Relaxed structures: TaTiSi2

Biaxial strain was applied to TaTiSi2 in the (0001) plane. Positive strain is tensile. Indices refer to the conventional cell of the ordered crystal (R-3m). On the cubic axes of the simpler crystal in which Ti and Ta aren't told apart, (0001) is of the type {111}. The atoms and the rest of the lattice relaxed, so that the only stress is the imposed one.

TaTiSi2 (R-3m), -1% biaxial strain in the (0001) plane, relaxed in PBEsol (GPAW):
{"group": "R-3m", "cell": {"a": 3.536, "c": 17.999}, "sites": [["Si", "6c", 0, 0, 0.2479], ["Ta", "3a", 0, 0, 0], ["Ti", "3b", 0, 0, 0.5]]}

TaTiSi2 (R-3m), -2% biaxial strain in the (0001) plane, relaxed in PBEsol (GPAW):
{"group": "R-3m", "cell": {"a": 3.5, "c": 18.247}, "sites": [["Si", "6c", 0, 0, 0.248], ["Ta", "3a", 0, 0, 0], ["Ti", "3b", 0, 0, 0.5]]}

TaTiSi2 (R-3m), -3% biaxial strain in the (0001) plane, relaxed in PBEsol (GPAW):
{"group": "R-3m", "cell": {"a": 3.464, "c": 18.488}, "sites": [["Si", "6c", 0, 0, 0.248], ["Ta", "3a", 0, 0, 0], ["Ti", "3b", 0, 0, 0.5]]}

TaTiSi2 (R-3m), -3% biaxial strain in the (0001) plane, other dimensions held, relaxed in PBEsol (GPAW):
{"group": "R-3m", "cell": {"a": 3.464, "c": 17.721}, "sites": [["Si", "6c", 0, 0, 0.2473], ["Ta", "3a", 0, 0, 0], ["Ti", "3b", 0, 0, 0.5]]}
